Tetragonal In4Al3GaAs8 from first principles

In4Al3GaAs8 was built from InAlAs2 (P-4m2; itself made from AlAs by substitution) by replacing 25% of the Al by Ga in an ordered pattern.

Method
We optimised the atoms and lattice with plane-wave PBEsol in GPAW, keeping the symmetry. For comparison we relaxed it with the machine-learned potential PET-OMat-S.

Computing times, on virtual CPUs of a shared server
Method | k-points | One run
PBEsol (GPAW) | 4×4×4 | 2.3 min on 4 CPUs
PET-OMat-S | n/a | under 1 s on 1 CPU
One run is the wall time to compute the 16-atom cell from scratch, at fixed geometry with those k-points, plus any analysis of its bands, orbitals and charges, which differs between methods.

Properties
Property | PBEsol | PET-OMat-S
Band gap (eV) | 0.38 | n/a
Formation energy (eV/atom) | −0.290 | −0.323
Volume per atom (Å³) | 25.36 | 26.44
Bulk modulus (GPa) | n/a | 56
Harmonic-mean electron mass (m_e) | 0.035 | n/a
Harmonic-mean hole mass (m_e) | 0.08 | n/a

In PBEsol the gap is direct in this ordered cell; the valence edge is mainly As p. The tight-binding model GFN1-xTB has no result, as it failed a test of convergence.

Stability
At 0 K, PET-OMat-S finds no imaginary vibration at the zone centre.

Structure
Tetragonal, I-4m2 (No. 119), with a = 8.305 Å, c = 11.766 Å
Ga 2c (0, 1/2, 1/4)
Al 4e (0, 0, 0.2503), 2d (1/2, 0, 1/4)
As 8i (0, 0.249, 0.1345), 8i (0.250, 0, 0.3649)
In 8g (0.250, 0.250, 0)

Al has 4 As at 2.48 Å; In has 4 As at 2.61 Å; Ga has 4 As at 2.49 Å.